Crystal record: Li2InPb (P63/mmc)

Li2InPb was modelled from Na2MgPb (P63/mmc) by replacing Na by Li, then replacing Mg by In.

How was it computed?
VASP relaxed the cell in PBEsol, with PBE PAW potentials (Li_sv, In_d, Pb_d), a 520 eV cutoff, Gaussian smearing of 0.1 eV. A copy was also relaxed with the machine-learned potential PET-OMat-S and r2SCAN (VASP).

Computing times, on virtual CPUs of a shared server
Method | k-points | One run
PBEsol (VASP) | 9×9×4 | 2.3 min on 1 CPU
r2SCAN (VASP) | 9×9×4 | 3.3 min on 2 CPUs
PET-OMat-S | n/a | under 1 s on 1 CPU
One run is the wall time to compute the 8-atom cell from scratch, at fixed geometry with those k-points, plus any analysis of its bands, orbitals and charges, which differs between methods.

A machine-learned potential finds that this structure, once disturbed, distorts and gains at least 98 meV per atom. The density of states is a broadened average over interpolated bands, and can be 20% or more from the value at the Fermi level itself.

What does the calculation predict?
Method | Formation energy (eV/atom) | Volume per atom (Å³) | Density of states at E_F (states/eV per atom) | Highest phonon at Γ (cm⁻¹)
PBEsol | −0.131 | 24.17 | 0.43 | 348
PET-OMat-S | −0.143 | 25.61 | n/a | 320
r2SCAN | −0.191 | 24.76 | 0.42 | n/a

It has no band gap in PBEsol.

What is known of its stability?
At 0 K, PBEsol finds it unstable, with imaginary vibration at the zone centre (down to 51i cm⁻¹).

Where are the atoms?
data_Li2InPb
_symmetry_space_group_name_H-M 'P63/mmc'
_symmetry_Int_Tables_number 194
_cell_length_a 5.101
_cell_length_b 5.101
_cell_length_c 8.584
_cell_angle_alpha 90
_cell_angle_beta 90
_cell_angle_gamma 120
loop_
_atom_site_label
_atom_site_fract_x
_atom_site_fract_y
_atom_site_fract_z
Li1 0.6667 0.3333 0.0817
In1 0 0 0.25
Pb1 0.3333 0.6667 0.25